Relaxed structures: Zr2Co6Cu6P7

The amount of C in Zr2Co6Cu6P7 was varied, by putting it in place of one P atom (site 6 of 7) in cells of 42 and 21 atoms. In each cell the atoms and the lattice relaxed.

C substituting for P (site 6 of 7) in Zr2Co6Cu6P7 (Pm), 7.14% C, spin-polarized, relaxed in PBE:
42
Lattice="0 -7.1447 0 9.1815 0 -0.0021 -4.5938 3.5724 7.8661" pbc="T T T"
Cu 6.804 -3.574 0.212
Cu 6.832 -0.001 0.239
P 5.255 -5.353 0.675
Cu 2.854 -5.207 0.7
Cu 2.854 -1.94 0.7
P 5.255 -1.794 0.675
Cu 1.507 -0.001 1.848
P -0.831 -3.574 1.915
Cu 1.396 -3.574 1.942
P -0.789 -0.001 1.936
Co 6.973 -5.356 2.114
Co 6.973 -1.791 2.114
Zr 4.527 -3.574 2.672
Zr 4.545 -0.001 2.661
P 2.495 -5.351 3.017
P 2.495 -1.796 3.017
Co 0.226 -5.385 3.713
Co 0.226 -1.762 3.713
Cu -1.823 -3.574 3.904
Cu -1.848 -0.001 3.885
P 5.921 -1.78 4.293
P 5.921 1.777 4.293
Cu 1.984 -3.574 4.431
Cu 2.036 -0.001 4.411
Co 3.808 -1.766 4.937
Co 3.808 1.764 4.937
P -0.061 -0.001 5.234
P -0.097 -3.574 5.303
Co 5.549 -3.574 5.601
Co 5.677 -0.001 5.76
Co -1.647 -1.751 5.922
Co -1.647 1.749 5.922
P 3.453 -3.574 6.175
P 3.517 -0.001 6.208
Cu 1.404 -1.787 6.283
Cu 1.404 1.785 6.283
C -2.143 -0.001 7.015
P -2.422 -3.574 7.385
Co -0.27 -0.001 7.394
Co -0.223 -3.574 7.478
Zr -4.565 -1.802 7.846
Zr -4.565 1.8 7.846

C substituting for P (site 6 of 7) in Zr2Co6Cu6P7 (Pm), 14.3% C, spin-polarized, relaxed in PBE:
21
Lattice="-0.0048 -3.615 0.0116 -8.9742 -0.0125 0.0343 4.5171 0.0323 -7.9307" pbc="T T T"
Cu 2.142 0.011 -7.716
P 0.612 -1.782 -7.231
Cu -1.679 -1.802 -7.037
P -5.272 -0.015 -5.987
Cu -3.045 -0.027 -5.91
Co 2.343 -1.805 -5.802
Zr -0.046 -0.013 -5.203
P -2.062 -1.826 -4.772
Co -4.263 -1.856 -4.124
Cu -6.291 -0.026 -4.016
P 1.328 -1.803 -3.59
Cu -2.522 -0.022 -3.371
Co -0.729 -1.811 -2.891
P -4.617 -0.069 -2.548
Co 1.11 -3.597 -2.075
Co -6.003 -1.896 -2.03
P -1.02 -0.017 -1.649
Cu -3.209 -1.83 -1.544
C -6.805 -2.909 -0.633
Co -4.945 -3.595 -0.378
Zr -8.889 -1.916 0.02
